Monoclinic Hf3Zr3Ge2O16 from first principles

Hf3Zr3Ge2O16 was modelled from Hf3Zr3Ti2O16 (C2; itself made from Zr3TiO8 by substitution) by replacing Ti by Ge.

Structure relaxed by PBE in the program GPAW. Also run on that structure: LAK (VASP). Relaxed separately: the machine-learned potential MACE-MPA-0+D3(BJ).

Computing times, on virtual CPUs of a shared server
Method | k-points | One run
PBE (GPAW) | 5×5×3 | 7.3 min on 8 CPUs
LAK (VASP) | 5×5×3 | not given
MACE-MPA-0+D3(BJ) | n/a | 1 s on 1 CPU
One run is the wall time to compute the 24-atom cell from scratch, at fixed geometry with those k-points, plus any analysis of its bands, orbitals and charges, which differs between methods.

Monoclinic, C2 (No. 5), with a = 11.677 Å, b = 5.035 Å, c = 10.072 Å, β = 115.5°
O 4c (0.1597, 0.302, 0.4812), 4c (0.3407, 0.196, 0.3216), 4c (0.0904, 0.782, 0.4034), 4c (0.0892, 0.213, 0.6849), 4c (0.3402, 0.804, 0.0189), 4c (0.1603, 0.699, 0.1784), 4c (0.4113, 0.285, 0.0977), 4c (0.0900, 0.219, 0.1882)
Ge 4c (0.0011, 0.000, 0.2513)
Zr 4c (0.2501, 0.002, 0.1250), 2a (0, 0.502, 0)
Hf 4c (0.2501, 0.499, 0.3748), 2b (0, 0.498, 1/2)

Property | Method and value
Band gap (eV) | PBE gives 4.15, LAK gives 4.84
Formation energy (eV/atom) | PBE gives −2.989, MACE-MPA-0+D3(BJ) gives −3.249
Volume per atom (Å³) | PBE gives 11.14, MACE-MPA-0+D3(BJ) gives 11.01
Bulk modulus (GPa) | MACE-MPA-0+D3(BJ) gives 213
Harmonic-mean hole mass (m_e) | PBE gives 1.99

In PBE the gap is indirect; the valence edge is mainly O p; the conduction edge is mainly Zr d.

At 0 K, MACE-MPA-0+D3(BJ) finds no imaginary vibration at the zone centre.